VCo2Zn (P4/mmm)

VCo2Zn was derived from VNi2Zn (P4/mmm) by replacing Ni by Co.

Method
Structure relaxed by r2SCAN in our DFT code. Also run on that structure: RPA@r2SCAN (VASP). Relaxed separately: the hybrid HSE06 (our DFT code) and PBEsol (our DFT code).

Computing times, on virtual CPUs of a shared AMD EPYC server
Method | k-points | One run
r2SCAN (our DFT code) | 15×15×6 | 40 s on 1 CPU
PBEsol (our DFT code) | 15×15×6 | 27 s on 1 CPU
SCAN (VASP) | 15×15×6 | not given
r2SCAN-L (VASP) | 15×15×6 | not given
HSE06 (our DFT code) | 12×12×5 | 49 s on 4 CPUs
RPA@r2SCAN (VASP) | n/a | not given
PBEsol+DMFT (w2dynamics) | 22×22×12 | not given
One run is the wall time to compute the 4-atom cell from scratch, at fixed geometry with those k-points, plus any analysis of its bands, orbitals and charges, which differs between methods. The RPA's time for a cell covers about twenty starts of its program, on the primitive cell and several k-meshes, which count as one run. DMFT's k-points and times are for primitive cells, which can have fewer atoms, and one run covers its bands and all the iterations of its loop.

The cell's proportions changed by 45% as it relaxed. The properties listed below are for a state with no moment on Co. The RPA's numerical error is about 5 meV per atom in a crystal with a clear gap and 15 in one without, or at times three times that, so it doesn't resolve smaller differences. Its formation energies count from magnetic elements whose own energies can be 0.1 to 0.2 eV per atom off. The Fermi velocity is from interpolated bands, which at times puts it 10 to 20% too low. HSE06 tends to make a metal's bands too wide and its moments too large, so a GGA is often nearer to measurement. The density of states is a broadened average over interpolated bands, and can be 20% or more from the value at the Fermi level itself.

Structure
The crystal is tetragonal, P4/mmm (No. 123), with a = 2.888 Å, c = 5.501 Å. Its sites are V 1a (0, 0, 0); Co 2h (1/2, 1/2, 0.236); Zn 1b (0, 0, 1/2).

Properties
Property | r2SCAN | HSE06 | PBEsol | RPA@r2SCAN
Formation energy (eV/atom) | −0.046 | 0.189 | −0.167 | −0.104
Volume per atom (Å³) | 11.47 | 11.44 | 11.34 | n/a
Density of states at E_F (states/eV per atom) | 1.06 | 0.55 | 1.24 | n/a
Highest phonon at Γ (cm⁻¹) | 295 | 284 | 293 | n/a
Mean Fermi velocity (10⁵ m/s) | 1.9 | 3.2 | 1.6 | n/a

It has no band gap in r2SCAN, and the states at the Fermi level are mainly Co d and V d. It has none in HSE06 either. Dynamical mean-field theory (PBEsol+DMFT in w2dynamics; U = 7.3 eV and J = 0.88 eV on Co d; U = 4.9 eV and J = 0.64 eV on V d) describes the paramagnet at 600 K. Such results depend on U and J. The paramagnet is a Fermi liquid. It has a mass enhancement of 1.5 and no large unscreened d moment.

Stability
At 0 K, r2SCAN finds no imaginary vibration at the zone centre, though PBEsol finds it unstable against strain.